Tetragonal Mn3Ge5As6 from first principles

The starting structure is that of Ag3Sn2Ge3P6 (I-43m), with Ag replaced by Mn, Sn replaced by Ge, and P replaced by As.

VASP relaxed the atoms and the lattice in PBE, with PBE PAW potentials (Mn_pv, Ge_d, As), a 520 eV cutoff, Gaussian smearing of 0.1 eV and 4×4×4 k-points along the computed cell's own vectors. The spins are collinear and spin–orbit coupling is left out, so no moment has an orbital part. An atom's moment is the part within a sphere round it, so the atoms' moments needn't add up to the cell's. In a test, such moments on V to Ni lay typically 0.2 to 0.4 μB from measured ordered moments. In a test, a search of spin orders like the one below ended with antiparallel spins for three in four known antiferromagnets, and with parallel ones for seven in eight ferromagnets.

Computing times, on virtual CPUs of a shared server
Method | k-points | Work | Runs | Total CPU time
PBE (VASP) | 4×4×4 | 1 cell of 28 atoms, relaxed | 12 | 25 h
A total includes any relaxation, mostly from another method's geometry, and further runs for band edges, spin states, other properties or references, whose cells and meshes can differ.

The PBE formation energy is against the pure elements, each relaxed by the same method, and has no fitted corrections. In a test on known compounds, such values lay typically 0.05 eV per atom from measured enthalpies, and over 0.18 in one case of ten.

Net spin moment of the 28-atom cell: PBE gives 0.01 μB
Formation energy: PBE gives 0.098 eV/atom
Volume: PBE gives 20.62 Å³ per atom

In PBE the state given has antiparallel spins that cancel, and no gap or one of under 0.1 eV. Its spins started with sizes of 4 μB on Mn. The crystal was first relaxed from a start with parallel spins, and two other patterns of signs were then tried at that geometry. The lower lay 108 meV per atom of Mn below the first state, so it was relaxed in its turn and is the one given. The first had parallel spins, with a net moment of 17.85 μB for this cell. An order that wasn't tried may lie lower. The relaxation kept the symmetry of the atoms and their starting spins. Any distortions of under 0.02 Å were then averaged out. The crystal started in the space group I-43m and ended in I-4. That change may belong to this one state at 0 K, and need not be seen in a sample.

As the formation energy is positive, the crystal is unstable against its elements in this method.

The crystal is tetragonal (I-4). Its 28-atom cell in extended XYZ format, in Å:
28
Lattice="-5.1967 5.2697 5.2697 5.1967 -5.2697 5.2697 5.1967 5.2697 -5.2697" pbc="T T T"
Mn 5.001 4.932 -3.445
Mn -0.195 0.338 8.714
Mn 1.784 0 0
Mn 8.61 0 0
Mn 5.392 3.445 4.932
Mn 0.195 1.825 0.338
Ge 5.14 -0.052 2.61
Ge -0.057 5.321 2.66
Ge 0.057 2.66 5.218
Ge 2.598 0 5.27
Ge 5.254 2.61 0.052
Ge 2.598 5.27 0
Ge 2.15 2.313 2.123
Ge 2.15 8.226 -2.123
Ge 3.047 3.146 -2.957
Ge 3.047 7.393 2.957
As 3.997 4.05 1.643
As -1.636 3.952 6.468
As -1.31 3.65 1.357
As 3.886 1.62 3.913
As 6.507 3.913 -1.62
As -1.2 1.22 3.626
As 1.31 1.357 6.889
As 1.2 6.913 1.22
As 1.636 4.071 3.952
As 6.397 -1.643 4.05
As 3.561 1.318 -1.199
As 6.832 1.199 1.318

Spin moments in μB, in the same order of atoms:
PBE: −3.17 −3.17 −2.97 2.99 3.16 3.16 0.00 0.00 0.00 0.00 0.00 0.00 −0.02 −0.02 0.02 0.02 0.02 0.04 0.00 0.00 0.00 0.02 0.00 −0.02 −0.04 −0.02 0.04 −0.04